Relaxed structures: AgNCO

In AgNCO, one C atom in 6 was replaced by Si, P or As. All runs used one cell of 24 atoms, in which the atoms and the lattice relaxed.

AgNCO (R-3), relaxed in PBEsol:
{"group": "R-3", "cell": {"a": 15.642, "c": 5.676}, "sites": [["Ag", "18f", 0.048, 0.8514, 0.0182], ["C", "18f", 0.0553, 0.2145, 0.2548], ["N", "18f", 0.058, 0.2471, 0.4449], ["O", "18f", 0.0523, 0.4466, 0.3073]]}

Si substituting for C in AgNCO (R-3), 1 in 6, relaxed in PBEsol:
24
Lattice="0.0185 0.0703 5.6479 -0.1364 -9.6171 1.7614 7.9093 4.9751 1.972" pbc="T T T"
C 2.762 -0.653 1.41
Ag 0.512 -6.672 1.835
O 1.144 -4.028 2.037
N 3.239 -0.724 2.492
N 1.034 -3.547 3.155
Ag 4.969 -6.129 3.442
C 5.771 2.307 3.379
O 3.716 -0.785 3.62
O 2.587 -6.524 3.795
Ag 5.709 -2.295 3.868
C 0.934 -3.069 4.236
N 5.355 2.033 4.452
N 2.225 -6.874 4.912
C 7.009 -1.34 5.311
O 4.168 -3.173 5.6
Ag 2.029 -1.905 5.601
Ag 2.47 0.884 5.598
O 4.932 1.751 5.569
C 1.856 -7.214 5.986
N 6.866 -0.894 6.398
N 4.643 -3.551 6.671
O 6.709 -0.435 7.523
Ag 7.381 2.008 7.72
Si 5.477 -4.031 7.966

Si substituting for C in AgNCO (R-3), 1 in 6, relaxed in HSE06:
24
Lattice="0.0162 0.1066 5.6945 -0.1705 -10.1268 1.7207 8.2352 5.2779 2.0123" pbc="T T T"
C 2.857 -0.679 1.444
Ag 0.547 -7.053 1.767
O 1.239 -4.054 2.091
N 3.343 -0.715 2.506
N 1.109 -3.6 3.208
Ag 5.095 -6.512 3.357
C 6.003 2.393 3.374
O 3.842 -0.745 3.619
O 2.65 -7.084 3.762
Ag 5.936 -2.251 3.827
C 0.987 -3.152 4.283
N 5.564 2.171 4.432
N 2.268 -7.37 4.882
C 7.333 -1.294 5.264
O 5.108 1.935 5.542
Ag 2.608 0.922 5.627
Ag 2.099 -1.998 5.716
O 4.362 -3.238 5.809
C 1.891 -7.651 5.951
N 7.192 -0.856 6.336
N 4.798 -3.65 6.863
O 7.044 -0.401 7.457
Ag 7.664 2.133 7.772
Si 5.431 -4.158 8.239

P substituting for C in AgNCO (R-3), 1 in 6, spin-polarized, relaxed in PBEsol:
24
Lattice="0.0652 -0.2334 5.7345 -0.4384 -10.3441 2.3079 7.5775 5.4721 1.8074" pbc="T T T"
Ag 0.054 -7.212 2.149
O 0.931 -4.583 2.205
N 3.162 -0.506 2.167
P 4.273 -4.279 3.244
N 0.928 -4.065 3.304
O 3.545 -0.497 3.322
C 5.66 2.664 3.486
O 2.157 -7.301 4.221
Ag 4.512 -6.385 4.251
C 0.957 -3.549 4.375
Ag 4.896 -2.328 4.44
N 5.248 2.329 4.546
N 1.766 -7.697 5.307
Ag 2.15 -2.202 5.44
Ag 2.396 0.756 5.406
C 6.394 -1.327 5.577
O 4.824 1.975 5.637
O 4.028 -4.33 6.251
C 1.387 -8.084 6.361
N 6.438 -0.885 6.676
C 2.857 -0.76 6.771
N 4.187 -4.611 7.425
O 6.466 -0.425 7.805
Ag 7.238 2.038 7.829

As substituting for C in AgNCO (R-3), 1 in 6, spin-polarized, relaxed in PBEsol:
24
Lattice="-0.0116 -0.0876 5.6418 -0.5212 -9.5693 2.0324 8.4009 5.1785 1.7831" pbc="T T T"
C 2.918 -0.588 1.357
Ag 0.509 -6.594 2.068
O 0.972 -3.896 2.204
N 3.447 -0.63 2.418
N 0.806 -3.455 3.327
C 5.996 2.473 3.408
Ag 6.238 -2.002 3.532
O 3.992 -0.669 3.508
Ag 4.755 -5.837 3.831
O 2.403 -6.391 3.999
C 0.645 -3.016 4.418
N 5.579 2.078 4.444
N 2.091 -6.827 5.103
C 7.28 -1.062 5.129
Ag 2.803 0.74 5.446
O 5.157 1.691 5.527
Ag 1.731 -1.863 5.767
O 3.736 -4.091 5.875
C 1.789 -7.248 6.167
N 7.068 -0.68 6.229
N 4.494 -3.618 6.687
O 6.846 -0.277 7.363
Ag 7.56 2.16 7.68
As 5.605 -4.142 7.999

As substituting for C in AgNCO (R-3), 1 in 6, spin-polarized, relaxed in HSE06:
24
Lattice="-0.0045 -0.0482 5.718 -0.2626 -10.3434 1.9808 8.3818 5.3968 1.8572" pbc="T T T"
C 2.931 -0.628 1.344
Ag 0.673 -7.106 2.007
O 1.116 -4.124 2.21
N 3.433 -0.688 2.399
N 0.976 -3.659 3.317
C 6.07 2.419 3.399
O 3.949 -0.745 3.494
Ag 6.241 -2.154 3.598
Ag 5.13 -6.564 3.77
O 2.65 -7.252 3.997
C 0.84 -3.204 4.388
N 5.661 2.123 4.45
N 2.303 -7.566 5.122
C 7.441 -1.235 5.187
Ag 2.801 0.896 5.592
O 5.236 1.814 5.554
Ag 1.88 -1.932 5.722
O 3.903 -4.689 6.146
C 1.972 -7.87 6.2
N 7.259 -0.857 6.277
N 4.574 -4.113 6.944
O 7.07 -0.457 7.413
Ag 7.692 2.063 7.758
As 5.574 -4.412 8.384
